Relaxed structures: SnSe

Sheets with different numbers of (100) layers were taken from layered SnSe, stacked as in the bulk. Each sheet stands free in vacuum, and its atoms and in-plane lattice relaxed.

A sheet of SnSe (Pnma), 3 layers, relaxed in rev-vdW-DF2 (VASP):
12
Lattice="4.4341 0 0 0 4.2175 0 0 0 27.7297" pbc="T T F"
Sn 0.408 3.163 6.578
Se 2.324 1.054 6.79
Se 0.107 3.163 9.302
Sn 2.645 1.054 9.533
Sn 1.797 3.163 12.351
Se 4.359 1.054 12.626
Se 2.142 3.163 15.104
Sn 4.014 1.054 15.379
Sn 0.428 3.163 18.197
Se 2.324 1.054 18.428
Se 0.107 3.163 20.94
Sn 2.625 1.054 21.151

A sheet of SnSe (Pnma), 4 layers, relaxed in rev-vdW-DF2 (VASP):
16
Lattice="4.4448 0 0 0 4.21 0 0 0 33.5742" pbc="T T F"
Sn 0.396 3.157 6.592
Se 2.311 1.052 6.805
Se 0.088 3.157 9.315
Sn 2.636 1.052 9.548
Sn 1.768 3.157 12.359
Se 4.342 1.052 12.64
Se 2.121 3.157 15.115
Sn 3.991 1.052 15.397
Sn 0.454 3.157 18.178
Se 2.324 1.052 18.459
Se 0.103 3.157 20.935
Sn 2.677 1.052 21.215
Sn 1.809 3.157 24.026
Se 4.357 1.052 24.259
Se 2.134 3.157 26.769
Sn 4.049 1.052 26.982
